Relaxed structures: Ru4Ir

The amount of Mn in Ru4Ir was varied, by putting it in place of one Ru atom (site 3 of 4) in cells of 30 and 10 atoms. In each cell the atoms and the lattice relaxed.

Mn substituting for Ru (site 3 of 4) in Ru4Ir (P-3m1), 4.17% Mn, spin-polarized, relaxed in PBE (VASP):
{"group": "P31m", "cell": {"a": 4.716, "c": 21.555}, "sites": [["Ir", "1a", 0, 0, 0.4462], ["Ir", "2b", "1/3", "2/3", 0.4463], ["Ir", "3c", 0, 0.6665, 0.5521], ["Mn", "1a", 0, 0, 0.2489], ["Ru", "1a", 0, 0, 0.0505], ["Ru", "1a", 0, 0, 0.6533], ["Ru", "1a", 0, 0, 0.8516], ["Ru", "2b", "1/3", "2/3", 0.0503], ["Ru", "2b", "1/3", "2/3", 0.2482], ["Ru", "2b", "1/3", "2/3", 0.6533], ["Ru", "2b", "1/3", "2/3", 0.8515], ["Ru", "3c", 0, 0.6665, 0.9513], ["Ru", "3c", 0, 0.6667, 0.7517], ["Ru", "3c", 0, 0.671, 0.1504], ["Ru", "3c", 0, 0.6716, 0.3447]]}

Mn substituting for Ru (site 3 of 4) in Ru4Ir (P-3m1), 12.5% Mn, relaxed in PBE (VASP):
10
Lattice="0 1.3576 -2.3514 0 1.3576 2.3514 21.3914 0 0" pbc="T T T"
Ru 3.302 1.358 -0.784
Ru 7.29 1.358 -0.784
Ir 11.772 1.358 -0.784
Ru 16.077 1.358 -0.784
Ru 20.386 1.358 -0.784
Ru 1.132 1.358 0.784
Mn 5.316 1.358 0.784
Ir 9.495 1.358 0.784
Ru 13.951 1.358 0.784
Ru 18.236 1.358 0.784
